Relaxed structures: Sc3In

In Sc3In, one In atom in 8 was replaced by Zn or Sn. All runs used one cell of 32 atoms, in which the atoms and the lattice relaxed.

Zn substituting for In in Sc3In (Pm-3m), 1 in 8, relaxed in PBEsol (VASP):
{"group": "Pm-3m", "cell": {"a": 8.896}, "sites": [["In", "1b", 0.5, 0.5, 0.5], ["In", "3c", 0, 0.5, 0.5], ["In", "3d", 0, 0, 0.5], ["Sc", "12i", 0, 0.2462, 0.2462], ["Sc", "12j", 0.2495, 0.2495, 0.5], ["Zn", "1a", 0, 0, 0]]}

Sn substituting for In in Sc3In (Pm-3m), 1 in 8, relaxed in PBEsol (VASP):
{"group": "Pm-3m", "cell": {"a": 8.919}, "sites": [["In", "1b", 0.5, 0.5, 0.5], ["In", "3c", 0, 0.5, 0.5], ["In", "3d", 0, 0, 0.5], ["Sc", "12i", 0, 0.2491, 0.2491], ["Sc", "12j", 0.25, 0.25, 0.5], ["Sn", "1a", 0, 0, 0]]}
